Relaxed structures from a DFT study of interstitial W in Ga2O3 (C2/m)

They can include metastable forms and reference structures, such as a clean host or a free molecule. Learned potentials proposed many of the starting structures, and made any amorphous part.

A periodic cell (Ga32O48W, charge +3, net moment 1 μB), relaxed in HSE06:
81
Lattice="7.5168 1.5199 -5.6385 -6.1282 7.5993 -0.0024 4.7396 7.5993 5.6432" pbc="T T T"
O 3.447 6.136 -5.253
Ga 5.527 3.058 -4.89
Ga 5.258 6.132 -4.592
O 7.24 3.029 -4.207
O 1.046 7.621 -4.201
Ga 2.064 6.072 -3.994
Ga 2.086 9.091 -3.994
Ga 8.194 4.565 -3.935
Ga 3.226 3.089 -3.569
O 4.744 1.708 -3.501
O 4.749 4.445 -3.478
O 5.015 7.645 -3.372
O 8.696 7.529 -2.252
O 2.54 6.098 -2.217
O 2.665 9.308 -2.205
Ga 4.072 10.634 -2.065
O 2.653 11.977 -2.148
O 2.627 3.077 -1.892
Ga 5.292 4.672 -1.692
Ga -0.675 6.151 -1.65
Ga -0.827 9.127 -1.721
Ga 5.517 7.711 -1.596
Ga 5.515 13.576 -1.588
O 0.317 7.708 -1.458
O 0.099 10.697 -1.485
O 0.31 4.632 -1.37
O 6.431 6.087 -1.424
Ga 8.502 9.118 -1.269
O 6.558 9.216 -1.216
O 6.574 12.078 -1.223
Ga 2.237 7.597 -1.06
Ga 8.323 6.133 -0.988
Ga 2.181 1.511 -0.929
Ga 2.172 4.637 -0.946
Ga 1.779 10.678 -0.834
O -2.023 6.105 -0.358
O 4.07 7.655 -0.386
O 10.324 9.066 -0.396
O 4.071 13.663 -0.37
O 4.082 4.65 -0.297
O -2.03 9.098 -0.326
O 4.266 10.66 -0.241
O 8.389 10.648 -0.024
W 6.319 10.662 0.212
O 1.981 9.164 0.299
O 2.023 6.112 0.374
O -4.088 7.605 0.39
O 8.179 7.603 0.362
O 1.971 12.174 0.354
O 2.033 3.066 0.486
Ga -2.172 7.577 1.022
Ga -2.186 10.684 1.027
Ga 3.897 15.209 1.002
Ga 3.933 6.081 1.093
Ga 3.8 9.088 1.129
Ga 3.807 12.249 1.143
O -0.289 7.562 1.336
O 5.707 9.139 1.338
O -0.273 10.682 1.29
O 5.708 12.21 1.322
O -0.361 4.513 1.449
O 5.835 6.175 1.365
Ga 0.661 6.038 1.633
Ga 0.599 9.114 1.605
Ga 6.832 7.694 1.674
Ga 0.613 12.239 1.673
O 3.546 7.568 2.229
O -2.434 9.126 2.151
O 3.519 10.676 2.208
O 3.519 13.772 2.24
O 3.67 4.53 2.276
O 1.346 9.117 3.233
O 1.21 12.222 3.389
O 1.132 15.259 3.453
Ga 4.163 7.551 3.945
Ga 4.156 10.683 3.916
O 5.039 9.127 4.298
O -1.052 13.619 4.301
Ga 1.007 10.652 4.372
Ga 0.838 13.696 4.596
O 2.809 10.705 5.242

A periodic cell (Ga32O48W, charge +2, net moment 2 μB), relaxed in HSE06:
81
Lattice="7.5168 1.5199 -5.6385 -6.1282 7.5993 -0.0024 4.7396 7.5993 5.6432" pbc="T T T"
O 3.385 6.086 -5.274
Ga 5.28 3.071 -4.644
Ga 5.309 6.071 -4.569
O 7.167 3.036 -4.281
O 1.051 7.563 -4.286
Ga 2.01 9.104 -4.113
Ga 8.127 4.57 -4.009
Ga 2.015 6.033 -4.024
O 4.869 1.492 -3.581
O 4.997 4.537 -3.392
O 4.888 7.544 -3.406
O 2.627 9.1 -2.412
O 2.505 6.041 -2.258
O 2.534 12.163 -2.256
O 8.633 7.618 -2.194
O 2.595 3.02 -2.136
Ga -0.925 9.101 -1.881
Ga 5.528 7.558 -1.702
Ga 5.535 10.662 -1.731
Ga 5.406 4.519 -1.612
Ga -0.725 6.093 -1.63
O 0.272 4.561 -1.409
O 6.415 12.212 -1.383
O 6.431 6.018 -1.348
Ga 2.321 7.59 -1.251
O 0.239 7.688 -1.295
O 6.416 9.113 -1.333
O 0.247 10.523 -1.295
Ga 2.345 10.617 -1.252
Ga 8.322 6.06 -1.066
Ga 2.135 1.521 -1.024
Ga 2.17 4.578 -1.036
Ga 8.299 9.073 -0.936
O 4.031 4.602 -0.355
O -2.085 6.056 -0.363
O 4.172 7.564 -0.401
O 10.239 9.067 -0.351
O 4.174 10.658 -0.407
O 4.072 13.651 -0.374
O -1.925 9.125 -0.295
O 2.194 9.109 -0.038
O 2.007 6.141 0.323
O -4.118 7.622 0.294
O 1.983 3.029 0.357
O 8.145 7.553 0.353
O 2.022 12.118 0.352
W 0.22 9.138 0.452
O 8.133 10.677 0.474
Ga 4.169 9.118 0.775
Ga 3.885 6.098 1.001
Ga 3.867 12.155 1.03
Ga 3.919 15.142 0.978
Ga -2.343 7.54 1.116
Ga -2.365 10.725 1.128
O -0.302 4.596 1.372
O 5.782 6.116 1.429
O -0.466 7.529 1.4
O 5.888 9.105 1.433
O -0.493 10.76 1.364
O 5.756 12.098 1.419
Ga 0.65 12.157 1.648
Ga 0.686 6.125 1.661
Ga 6.866 7.572 1.693
Ga 6.838 10.645 1.752
O 3.448 4.664 2.228
O 3.417 7.781 2.17
O -2.626 9.134 2.202
Ga 1.906 9.17 2.186
O 3.435 10.488 2.197
O 3.575 13.67 2.221
O 1.159 12.142 3.416
O 1.239 15.236 3.449
O 1.25 9.131 3.819
Ga 4.014 7.611 3.96
Ga 4.011 10.656 4.003
Ga -2.104 12.195 3.965
O 4.997 9.13 4.245
O -1.098 13.716 4.215
Ga 0.827 13.672 4.543
Ga 0.762 10.703 4.702
O 2.717 10.693 5.334

A periodic cell (Ga32O48W, charge +4), relaxed in HSE06:
81
Lattice="7.5168 1.5199 -5.6385 -6.1282 7.5993 -0.0024 4.7396 7.5993 5.6432" pbc="T T T"
O 3.445 6.102 -5.264
Ga 5.563 3.048 -4.873
Ga 5.264 6.138 -4.597
O 7.258 3.031 -4.193
O 1.047 7.631 -4.202
Ga 2.071 6.096 -3.991
Ga 2.099 9.093 -3.986
Ga 8.204 4.574 -3.941
Ga 3.282 3.119 -3.561
O 4.734 1.716 -3.499
O 4.744 4.445 -3.477
O 4.996 7.644 -3.376
O 8.704 7.525 -2.256
O 2.546 6.105 -2.219
O 2.669 9.311 -2.189
Ga 4.072 10.639 -2.076
O 2.658 11.983 -2.146
O 2.545 3.081 -1.96
Ga 5.303 4.679 -1.683
Ga -0.82 9.128 -1.716
Ga -0.678 6.155 -1.647
Ga 5.509 7.706 -1.606
Ga 5.502 13.592 -1.597
O 0.316 7.709 -1.457
O 0.101 10.701 -1.495
O 0.301 4.636 -1.367
O 6.435 6.094 -1.426
Ga 8.505 9.093 -1.258
O 6.546 9.225 -1.202
O 6.538 12.059 -1.19
Ga 2.166 4.639 -0.955
Ga 8.33 6.116 -1.003
Ga 2.231 7.601 -1.049
Ga 2.176 1.517 -0.938
Ga 1.77 10.67 -0.836
O -2.03 6.103 -0.359
O 4.079 7.682 -0.371
O 10.314 9.078 -0.391
O 4.078 13.652 -0.363
O 4.071 4.642 -0.313
O -2.045 9.11 -0.346
O 4.295 10.672 -0.246
O 8.331 10.609 0.067
W 6.298 10.661 0.197
O 8.186 7.604 0.349
O 1.98 9.168 0.317
O 2.028 6.117 0.373
O -4.087 7.602 0.386
O 1.977 12.168 0.353
O 2.034 3.071 0.468
Ga -2.178 7.58 1.018
Ga -2.187 10.679 1.014
Ga 3.904 15.204 0.996
Ga 3.926 6.08 1.092
Ga 3.792 9.087 1.126
Ga 3.799 12.252 1.149
O -0.296 7.564 1.343
O 5.794 9.171 1.287
O -0.276 10.676 1.281
O 5.742 12.198 1.287
O -0.363 4.512 1.442
O 5.831 6.167 1.351
Ga 0.657 6.039 1.627
Ga 0.59 9.113 1.629
Ga 6.861 7.65 1.67
Ga 0.607 12.228 1.667
O 3.573 7.583 2.229
O -2.427 9.128 2.153
O 3.557 10.667 2.202
O 3.524 13.773 2.237
O 3.673 4.529 2.268
O 1.303 9.124 3.286
O 1.194 12.213 3.388
O 1.125 15.257 3.447
Ga 4.16 10.681 3.927
Ga 4.166 7.551 3.953
O 5.034 9.123 4.311
O -1.053 13.617 4.309
Ga 1.005 10.667 4.399
Ga 0.837 13.698 4.59
O 2.788 10.677 5.247

A periodic cell (Ga32O48W, charge +6), relaxed in DD-RSH-CAM:
81
Lattice="7.5168 1.5199 -5.6385 -6.1282 7.5993 -0.0024 4.7396 7.5993 5.6432" pbc="T T T"
Ga 5.201 6.056 -4.745
Ga 5.27 3.097 -4.586
O 7.15 3.024 -4.253
O 1.278 7.607 -4.171
Ga 8.116 4.568 -3.98
Ga 2.169 6.027 -3.958
Ga 2.155 9.198 -3.94
O 4.89 7.569 -3.613
O 4.941 4.601 -3.453
O 4.901 1.362 -3.447
Ga 6.375 7.587 -2.633
O 2.474 2.994 -2.238
O 2.53 6.053 -2.188
O 8.37 7.601 -2.231
O 2.5 9.159 -2.152
O 2.455 12.154 -2.207
Ga 5.295 4.643 -1.669
Ga 5.233 10.527 -1.665
Ga 5.461 13.565 -1.663
Ga -0.684 6.092 -1.649
Ga -0.695 9.174 -1.608
O 0.201 10.733 -1.402
O 0.26 4.584 -1.319
O 6.317 6.256 -1.274
O 0.243 7.626 -1.322
O 6.311 8.936 -1.274
O 6.309 11.997 -1.343
Ga 2.138 7.602 -1.172
Ga 2.181 4.512 -1.107
Ga 8.367 6 -1.06
Ga 2.088 1.535 -1.027
Ga 8.39 9.199 -1.043
Ga 2.085 10.653 -1.048
O -2.119 6.064 -0.486
O 4.183 7.639 -0.365
O 10.204 9.047 -0.403
O -2.097 9.102 -0.389
O 4.062 13.713 -0.367
O 4.02 4.563 -0.331
O 3.964 10.606 -0.293
W 5.842 7.642 0.221
O 2.089 6.143 0.272
O -4.174 7.621 0.299
O 8.091 13.617 0.278
O 1.954 3.048 0.366
O 7.839 7.609 0.357
O 1.869 9.097 0.391
O 8.136 10.554 0.388
O 1.987 12.232 0.366
Ga 4.382 15.21 0.79
Ga -2.331 7.578 0.883
Ga -2.3 10.562 1.044
Ga 3.893 12.161 1.022
Ga 3.736 5.901 1.153
Ga 3.528 9.257 1.222
O 5.736 6.13 1.254
O 5.74 9.087 1.283
O -0.399 10.635 1.344
O 5.772 12.187 1.407
O -0.363 4.656 1.515
Ga 0.817 6.079 1.48
O -0.406 7.461 1.523
Ga 0.631 12.113 1.622
Ga 0.488 9.087 1.671
Ga 6.77 10.669 1.652
O 3.548 7.577 2.151
O -2.574 9.02 2.183
O 3.512 13.872 2.172
Ga 2.18 15.221 2.183
O 3.476 4.47 2.259
O 3.496 10.76 2.275
O 1.059 9.104 3.414
O 0.96 12.161 3.387
O 0.981 15.196 3.454
Ga 4.079 7.597 3.911
Ga 4.002 10.676 4.037
O 4.955 9.142 4.219
O -1.209 13.632 4.293
Ga 0.711 10.632 4.539
Ga 0.698 13.65 4.579
O 2.623 10.622 5.27

A periodic cell (Ga32O48W, charge +5, net moment 1 μB), relaxed in DD-RSH-CAM:
81
Lattice="7.5168 1.5199 -5.6385 -6.1282 7.5993 -0.0024 4.7396 7.5993 5.6432" pbc="T T T"
O 3.376 6.1 -5.255
Ga 5.309 3.012 -4.571
Ga 5.191 6.002 -4.513
O 7.215 3.113 -4.319
O 1.131 7.619 -4.331
Ga 1.995 9.185 -3.968
Ga 1.99 6.072 -3.908
O 4.961 7.607 -3.484
O 5.062 1.471 -3.42
O 4.978 4.519 -3.416
O 2.555 2.971 -2.248
O 2.558 6.082 -2.172
O 2.541 9.172 -2.239
O 2.458 12.22 -2.234
O 8.581 7.614 -2.087
Ga 5.523 4.506 -1.686
Ga 5.529 7.617 -1.747
Ga -0.675 9.059 -1.643
Ga 5.458 10.677 -1.64
O 6.411 9.153 -1.37
O 6.473 12.205 -1.426
O 0.356 4.625 -1.258
O 6.388 6.071 -1.324
O 0.342 7.519 -1.256
O 0.303 10.577 -1.335
Ga 2.319 4.476 -1.171
Ga 2.331 7.688 -1.143
Ga 2.209 10.678 -1.083
Ga 2.211 1.54 -1.022
Ga 8.292 6.066 -0.975
Ga 8.29 9.16 -0.99
O 4.134 4.556 -0.38
O -1.928 6.084 -0.406
O 4.142 7.59 -0.401
O -2.064 9.085 -0.366
O 10.203 9.159 -0.361
O 4.089 10.652 -0.378
O 4.079 13.669 -0.403
W 0.004 6.085 -0.011
O 2.065 3.08 0.35
O 1.936 6.083 0.388
O -4.133 7.612 0.363
O 8.177 7.619 0.396
O 2.064 9.079 0.37
O 8.168 10.639 0.367
O 2.052 12.132 0.352
Ga 4.293 6.091 0.745
Ga 3.896 9.181 1.028
Ga -2.211 10.626 1.006
Ga 3.967 12.131 0.98
Ga 3.964 15.223 0.967
O -0.336 4.653 1.241
O -0.352 7.541 1.242
Ga -2.315 7.692 1.155
O 5.957 6.054 1.42
O 5.782 9.084 1.414
O -0.326 10.622 1.404
O 5.846 12.136 1.36
Ga 0.677 3.112 1.628
Ga 6.84 7.634 1.641
Ga 0.668 9.068 1.632
Ga 6.798 10.611 1.629
Ga 0.728 12.076 1.625
O 3.677 13.675 2.081
O 3.499 4.729 2.183
Ga 2.175 6.096 2.215
O 3.497 7.461 2.195
O -2.554 9.196 2.232
O 3.617 10.667 2.223
O 1.123 9.103 3.405
O 1.239 12.306 3.43
Ga 2.558 13.671 3.411
O 1.236 15.038 3.445
Ga 4.007 7.692 4
Ga 4.073 10.699 3.995
Ga -2.105 12.133 3.986
O 5.064 9.144 4.222
O -1.223 13.714 4.205
Ga 0.843 10.59 4.598
Ga 0.438 13.678 4.884
O 2.677 10.692 5.257

A periodic cell (Ga32O48W, charge +4, net moment 2 μB), relaxed in DD-RSH-CAM:
81
Lattice="7.5168 1.5199 -5.6385 -6.1282 7.5993 -0.0024 4.7396 7.5993 5.6432" pbc="T T T"
O 3.456 6.079 -5.252
Ga 5.656 3.062 -4.916
Ga 5.288 6.151 -4.604
O 7.327 3.033 -4.223
O 1.065 7.608 -4.227
Ga 2.046 6.042 -4.001
Ga 2.115 9.064 -4.007
Ga 3.555 3.077 -3.455
O 4.888 1.706 -3.443
O 4.884 4.446 -3.426
O 5.015 7.639 -3.413
O 2.508 6.082 -2.226
O 8.687 7.552 -2.232
O 2.638 9.28 -2.209
Ga 3.971 10.647 -2.183
O 2.636 12.016 -2.195
O 2.475 3.069 -2.087
Ga 5.407 4.659 -1.631
Ga -0.669 6.133 -1.644
Ga 5.477 7.68 -1.638
Ga -0.709 9.119 -1.647
O 0.287 4.609 -1.363
O 6.459 6.115 -1.411
O 0.344 7.663 -1.423
O 0.194 10.689 -1.414
O 6.504 9.181 -1.279
O 6.508 12.124 -1.285
Ga 8.431 9.068 -1.148
Ga 2.169 1.519 -0.979
Ga 2.165 4.616 -0.991
Ga 8.344 6.124 -1.006
Ga 2.235 7.569 -1.034
Ga 1.866 10.657 -0.727
O 4.081 4.611 -0.358
O -2.03 6.112 -0.372
O 4.067 7.645 -0.388
O -2.041 9.128 -0.393
O 10.276 9.113 -0.378
O 4.069 13.669 -0.367
O 4.093 10.655 -0.347
W 6.143 10.66 0.006
O 2.047 3.073 0.392
O 2.037 6.089 0.372
O -4.075 7.592 0.358
O 8.194 7.651 0.372
O 1.98 9.133 0.392
O 8.178 10.667 0.353
O 1.987 12.205 0.381
Ga -2.159 7.585 0.991
Ga -2.163 10.683 0.978
Ga 3.919 15.197 1.01
Ga 3.923 6.074 1.07
Ga 3.821 9.071 1.13
Ga 3.83 12.254 1.153
O 5.827 6.164 1.341
O 5.753 9.196 1.289
O -0.256 10.675 1.328
O 5.758 12.14 1.283
O -0.337 4.539 1.424
O -0.281 7.593 1.363
Ga 0.714 3.082 1.647
Ga 0.675 6.069 1.644
Ga 6.791 7.698 1.642
Ga 0.613 9.125 1.741
Ga 0.615 12.241 1.695
O -2.47 9.133 2.085
O 3.666 4.532 2.222
O 3.574 7.572 2.224
O 3.542 10.667 2.183
O 3.575 13.769 2.237
O 1.171 12.227 3.42
O 1.079 15.268 3.422
O 1.206 9.133 3.459
Ga 4.132 7.559 3.948
Ga 4.134 10.676 3.901
Ga -2.045 12.103 4
O 5.001 9.126 4.316
O -1.081 13.636 4.303
Ga 0.924 10.727 4.515
Ga 0.822 13.726 4.574
O 2.767 10.668 5.251

A periodic cell (Ga32O48W, charge +3, net moment 1 μB), relaxed in DD-RSH-CAM:
81
Lattice="7.5168 1.5199 -5.6385 -6.1282 7.5993 -0.0024 4.7396 7.5993 5.6432" pbc="T T T"
O 3.454 6.153 -5.228
Ga 5.53 3.06 -4.896
Ga 5.268 6.141 -4.599
O 7.242 3.033 -4.218
O 1.047 7.633 -4.204
Ga 2.054 6.083 -3.989
Ga 2.084 9.1 -3.998
Ga 8.192 4.566 -3.941
Ga 3.258 3.09 -3.565
O 4.755 1.718 -3.498
O 4.759 4.442 -3.474
O 5.054 7.652 -3.38
O 2.5 6.101 -2.208
O 8.661 7.534 -2.243
O 2.65 9.313 -2.206
O 2.637 11.967 -2.152
Ga 4.052 10.633 -2.076
O 2.605 3.078 -1.908
Ga 5.3 4.667 -1.686
Ga -0.67 6.147 -1.652
Ga -0.818 9.132 -1.717
Ga 5.526 7.708 -1.598
Ga 5.524 13.581 -1.588
O 0.309 7.708 -1.455
O 0.101 10.698 -1.471
O 0.305 4.629 -1.359
O 6.429 6.083 -1.418
Ga 8.498 9.121 -1.256
O 6.568 9.206 -1.2
O 6.583 12.089 -1.205
Ga 8.32 6.137 -0.979
Ga 2.229 7.596 -1.048
Ga 2.177 1.515 -0.933
Ga 2.167 4.631 -0.944
Ga 1.781 10.678 -0.827
O -2.026 6.114 -0.367
O 4.066 7.655 -0.402
O 10.317 9.071 -0.403
O 4.066 13.659 -0.383
O 4.075 4.648 -0.306
O -2.039 9.098 -0.344
O 4.256 10.659 -0.255
O 8.387 10.649 0.001
W 6.306 10.663 0.209
O 1.987 9.166 0.309
O 2.026 6.106 0.385
O -4.086 7.608 0.392
O 8.186 7.591 0.382
O 1.977 12.169 0.362
O 2.037 3.071 0.49
Ga -2.168 7.586 1.013
Ga -2.184 10.677 1.022
Ga 3.903 15.203 0.994
Ga 3.936 6.075 1.09
Ga 3.816 9.088 1.117
Ga 3.819 12.242 1.134
O -0.285 7.567 1.329
O 5.717 9.126 1.316
O -0.27 10.676 1.291
O 5.716 12.221 1.3
O -0.355 4.514 1.446
O 5.837 6.161 1.357
Ga 0.654 6.043 1.637
Ga 0.604 9.112 1.607
Ga 6.82 7.679 1.674
Ga 0.613 12.23 1.675
O -2.45 9.126 2.141
O 3.582 7.569 2.219
O 3.555 10.672 2.203
O 3.56 13.767 2.231
O 3.704 4.524 2.27
O 1.313 9.117 3.247
O 1.176 12.218 3.398
O 1.093 15.255 3.457
Ga 4.162 7.552 3.944
Ga 4.158 10.684 3.918
O 5.031 9.126 4.304
O -1.058 13.623 4.309
Ga 1.002 10.649 4.383
Ga 0.831 13.695 4.603
O 2.802 10.702 5.234

A periodic cell (Ga32O48W, charge +2, net moment 2 μB), relaxed in DD-RSH-CAM:
81
Lattice="7.5168 1.5199 -5.6385 -6.1282 7.5993 -0.0024 4.7396 7.5993 5.6432" pbc="T T T"
O 3.39 6.08 -5.259
Ga 5.286 3.069 -4.643
Ga 5.315 6.065 -4.572
O 7.179 3.035 -4.3
O 1.064 7.566 -4.31
Ga 2.015 9.104 -4.115
Ga 8.131 4.565 -4.009
Ga 2.009 6.037 -4.021
O 4.914 1.494 -3.579
O 5.033 4.534 -3.393
O 4.931 7.545 -3.411
O 2.595 9.099 -2.408
O 2.465 6.048 -2.252
O 8.596 7.613 -2.191
O 2.499 12.158 -2.249
O 2.538 3.023 -2.138
Ga -0.897 9.103 -1.876
Ga 5.53 7.554 -1.698
Ga 5.534 10.66 -1.726
Ga 5.415 4.516 -1.612
Ga -0.721 6.098 -1.63
O 0.261 4.564 -1.399
O 6.406 12.209 -1.372
O 6.426 6.016 -1.336
O 0.239 7.691 -1.288
O 6.413 9.112 -1.335
O 0.25 10.523 -1.286
Ga 2.313 7.594 -1.243
Ga 2.34 10.613 -1.249
Ga 8.315 6.059 -1.06
Ga 2.136 1.52 -1.024
Ga 2.162 4.576 -1.036
Ga 8.297 9.067 -0.93
O 4.022 4.604 -0.375
O -2.092 6.051 -0.375
O 4.162 7.568 -0.41
O 10.227 9.064 -0.363
O 4.163 10.66 -0.413
O 4.063 13.657 -0.383
O -1.933 9.123 -0.315
O 2.194 9.112 -0.027
O 2.017 6.135 0.336
O -4.108 7.621 0.303
O 1.994 3.026 0.368
O 8.151 7.558 0.365
O 2.029 12.13 0.369
W 0.224 9.139 0.466
O 8.141 10.673 0.489
Ga 4.166 9.119 0.768
Ga 3.885 6.09 0.991
Ga 3.867 12.168 1.03
Ga 3.926 15.149 0.975
Ga -2.332 7.537 1.103
Ga -2.355 10.724 1.116
O -0.484 10.775 1.332
O -0.296 4.587 1.363
O 5.78 6.119 1.418
O -0.455 7.51 1.366
O 5.888 9.109 1.413
O 5.756 12.102 1.411
Ga 0.685 6.109 1.661
Ga 6.856 7.575 1.688
Ga 6.828 10.649 1.744
Ga 0.647 12.167 1.653
O 3.491 4.658 2.225
O 3.43 7.793 2.172
O -2.578 9.133 2.196
Ga 1.93 9.171 2.21
O 3.446 10.48 2.203
O 3.613 13.678 2.22
O 1.112 12.14 3.425
O 1.187 15.234 3.447
O 1.223 9.132 3.829
Ga 4.017 7.613 3.967
Ga 4.015 10.654 4.013
Ga -2.102 12.196 3.969
O -1.106 13.716 4.218
O 4.994 9.129 4.25
Ga 0.822 13.674 4.545
Ga 0.756 10.704 4.717
O 2.708 10.691 5.33

A periodic cell (Ga32O48W, charge +4), relaxed in DD-RSH-CAM:
81
Lattice="7.5168 1.5199 -5.6385 -6.1282 7.5993 -0.0024 4.7396 7.5993 5.6432" pbc="T T T"
O 3.454 6.119 -5.244
Ga 5.575 3.048 -4.882
Ga 5.27 6.151 -4.601
O 7.269 3.038 -4.206
O 1.053 7.64 -4.207
Ga 8.211 4.579 -3.952
Ga 2.061 6.096 -3.991
Ga 2.104 9.101 -3.992
Ga 3.334 3.112 -3.55
O 4.76 1.726 -3.491
O 4.765 4.44 -3.469
O 5.037 7.65 -3.382
O 2.502 6.109 -2.213
O 8.666 7.535 -2.247
O 2.647 9.319 -2.19
O 2.638 11.978 -2.152
Ga 4.04 10.64 -2.091
O 2.536 3.081 -1.974
Ga 5.308 4.672 -1.674
Ga -0.812 9.129 -1.705
Ga -0.67 6.151 -1.646
Ga 5.515 7.706 -1.607
Ga 5.509 13.59 -1.597
O 0.101 10.699 -1.476
O 0.294 4.629 -1.354
O 6.43 6.09 -1.42
O 0.312 7.709 -1.448
Ga 8.493 9.098 -1.237
O 6.559 9.211 -1.201
O 6.55 12.069 -1.189
Ga 2.162 4.638 -0.956
Ga 8.326 6.123 -0.995
Ga 2.227 7.597 -1.039
Ga 2.175 1.514 -0.946
Ga 1.771 10.673 -0.823
O -2.034 6.108 -0.372
O 4.072 7.682 -0.385
O -2.055 9.112 -0.357
O 10.304 9.082 -0.397
O 4.07 13.653 -0.377
O 4.061 4.643 -0.321
O 4.271 10.673 -0.261
O 8.328 10.614 0.115
W 6.272 10.659 0.171
O 1.987 9.171 0.329
O 2.031 6.113 0.387
O -4.083 7.602 0.386
O 8.2 7.592 0.37
O 1.981 12.165 0.364
O 2.039 3.075 0.458
Ga -2.175 7.585 1.009
Ga -2.188 10.679 1.01
Ga 3.913 15.194 0.992
Ga 3.932 6.074 1.09
Ga 3.808 9.085 1.116
Ga 3.814 12.248 1.14
O 5.837 6.155 1.342
O -0.291 7.574 1.334
O 5.799 9.163 1.268
O -0.276 10.667 1.286
O 5.746 12.204 1.269
O -0.357 4.514 1.439
Ga 0.65 6.048 1.632
Ga 0.6 9.114 1.639
Ga 6.847 7.645 1.664
Ga 0.603 12.218 1.67
O -2.459 9.129 2.13
O 3.613 7.584 2.222
O 3.586 10.663 2.195
O 3.569 13.763 2.233
O 3.701 4.525 2.264
O 1.276 9.123 3.308
O 1.157 12.207 3.398
O 1.088 15.251 3.444
Ga 4.158 10.679 3.926
Ga 4.167 7.554 3.955
O 5.029 9.126 4.315
O -1.064 13.619 4.318
Ga 0.993 10.664 4.416
Ga 0.829 13.698 4.594
O 2.778 10.671 5.239

A periodic cell (Ga32O48W, charge +5, net moment 1 μB), relaxed in HSE06:
81
Lattice="7.5168 1.5199 -5.6385 -6.1282 7.5993 -0.0024 4.7396 7.5993 5.6432" pbc="T T T"
O 3.443 6.024 -5.271
Ga 5.69 3.04 -4.876
Ga 5.279 6.123 -4.591
O 7.347 3.003 -4.182
O 1.058 7.57 -4.213
Ga 8.236 4.586 -3.978
Ga 2.062 6.019 -3.992
Ga 2.122 9.021 -3.991
O 4.875 1.673 -3.445
Ga 3.551 3.048 -3.413
O 4.874 4.419 -3.433
O 4.964 7.614 -3.396
O 2.552 6.054 -2.227
O 8.723 7.52 -2.234
O 2.65 9.25 -2.188
Ga 3.977 10.623 -2.208
O 2.649 11.997 -2.176
O 2.421 3.043 -2.097
Ga 5.401 4.649 -1.629
Ga -0.678 6.112 -1.627
Ga 5.453 7.651 -1.631
Ga -0.713 9.084 -1.643
Ga 5.444 13.605 -1.629
O 0.284 4.588 -1.364
O 6.46 6.102 -1.409
O 0.351 7.636 -1.419
O 0.177 10.667 -1.436
O 6.474 9.183 -1.257
O 6.461 12.06 -1.256
Ga 8.447 9.027 -1.159
Ga 2.161 1.493 -0.967
Ga 2.163 4.593 -0.985
Ga 8.345 6.089 -1.008
Ga 2.238 7.543 -1.03
Ga 1.838 10.628 -0.749
O 4.079 4.583 -0.351
O -2.037 6.077 -0.356
O 4.072 7.641 -0.351
O -2.046 9.104 -0.388
O 10.265 9.1 -0.354
O 4.184 10.636 -0.372
O 4.072 13.637 -0.334
W 6.127 10.634 0.015
O 2.046 3.045 0.399
O 2.036 6.07 0.371
O -4.078 7.564 0.364
O 8.182 7.635 0.357
O 1.978 9.121 0.395
O 8.065 10.634 0.396
O 1.99 12.169 0.375
Ga -2.164 7.553 0.998
Ga -2.161 10.656 0.979
Ga 3.912 15.182 1.03
Ga 3.913 6.043 1.087
Ga 3.791 9.033 1.155
Ga 3.803 12.244 1.181
O 5.817 6.145 1.346
O 5.789 9.204 1.276
O -0.258 10.653 1.323
O 5.776 12.088 1.277
O -0.349 4.513 1.436
O -0.285 7.559 1.379
Ga 0.678 6.037 1.643
Ga 6.81 7.661 1.649
Ga 0.599 9.1 1.748
Ga 0.611 12.219 1.69
O -2.424 9.105 2.105
O 3.635 4.499 2.237
O 3.545 7.545 2.248
O 3.54 10.638 2.181
O 3.532 13.752 2.256
O 1.192 12.2 3.413
O 1.101 15.247 3.421
O 1.198 9.11 3.479
Ga 4.138 10.648 3.912
Ga 4.127 7.528 3.97
O 4.994 9.094 4.338
O -1.08 13.601 4.313
Ga 0.942 10.713 4.508
Ga 0.825 13.703 4.572
O 2.76 10.626 5.266

A periodic cell (Ga32O48W, charge +6), relaxed in r2SCAN:
81
Lattice="7.5168 1.5199 -5.6385 -6.1282 7.5993 -0.0024 4.7396 7.5993 5.6432" pbc="T T T"
Ga 5.188 6.057 -4.742
Ga 5.261 3.091 -4.583
O 7.141 3.024 -4.25
O 1.287 7.608 -4.14
Ga 8.12 4.567 -3.981
Ga 2.188 6.021 -3.951
Ga 2.17 9.209 -3.933
O 4.819 7.569 -3.584
O 4.883 4.601 -3.453
O 4.9 1.382 -3.449
Ga 6.346 7.585 -2.636
O 2.544 2.992 -2.243
O 2.604 6.05 -2.188
O 8.402 7.6 -2.238
O 2.569 9.169 -2.153
O 2.517 12.144 -2.218
Ga 5.283 4.652 -1.672
Ga 5.213 10.514 -1.668
Ga 5.455 13.548 -1.668
Ga -0.678 6.093 -1.648
Ga -0.693 9.186 -1.611
O 0.216 10.748 -1.412
O 6.322 11.977 -1.354
O 0.279 4.584 -1.317
O 6.326 6.241 -1.269
O 0.258 7.633 -1.324
O 6.321 8.953 -1.274
Ga 2.162 7.607 -1.179
Ga 2.2 4.514 -1.11
Ga 8.375 6.002 -1.075
Ga 8.394 9.197 -1.062
Ga 2.09 1.54 -1.036
Ga 2.098 10.654 -1.045
O -2.116 6.062 -0.475
O 4.168 7.644 -0.379
O -2.096 9.106 -0.385
O 10.212 9.06 -0.396
O 4.07 13.706 -0.362
O 4.035 4.561 -0.302
O 3.975 10.602 -0.266
O 2.084 6.145 0.246
W 5.843 7.642 0.233
O 1.941 3.05 0.346
O -4.192 7.618 0.276
O 7.857 7.609 0.34
O 8.076 13.615 0.255
O 1.857 9.091 0.365
O 8.128 10.555 0.368
O 1.984 12.232 0.352
Ga 4.391 15.209 0.795
Ga -2.345 7.574 0.885
Ga -2.317 10.562 1.05
Ga 3.888 12.166 1.028
Ga 3.735 5.905 1.164
Ga 3.521 9.254 1.235
O 5.739 6.124 1.304
O 5.728 9.096 1.328
O -0.417 10.639 1.357
O 5.764 12.191 1.424
O -0.39 4.652 1.522
Ga 0.823 6.075 1.479
O -0.433 7.458 1.524
Ga 0.644 12.11 1.626
Ga 0.485 9.082 1.66
Ga 6.779 10.674 1.654
O 3.493 7.569 2.159
O -2.635 9.016 2.179
O 3.508 13.858 2.172
Ga 2.177 15.226 2.181
O 3.401 4.464 2.268
O 3.433 10.775 2.285
O 1.124 9.105 3.388
O 1.025 12.161 3.387
O 0.95 15.197 3.439
Ga 4.07 7.598 3.912
Ga 3.993 10.685 4.036
O 4.96 9.15 4.198
O -1.208 13.622 4.278
Ga 0.725 10.622 4.529
Ga 0.694 13.648 4.573
O 2.625 10.613 5.281
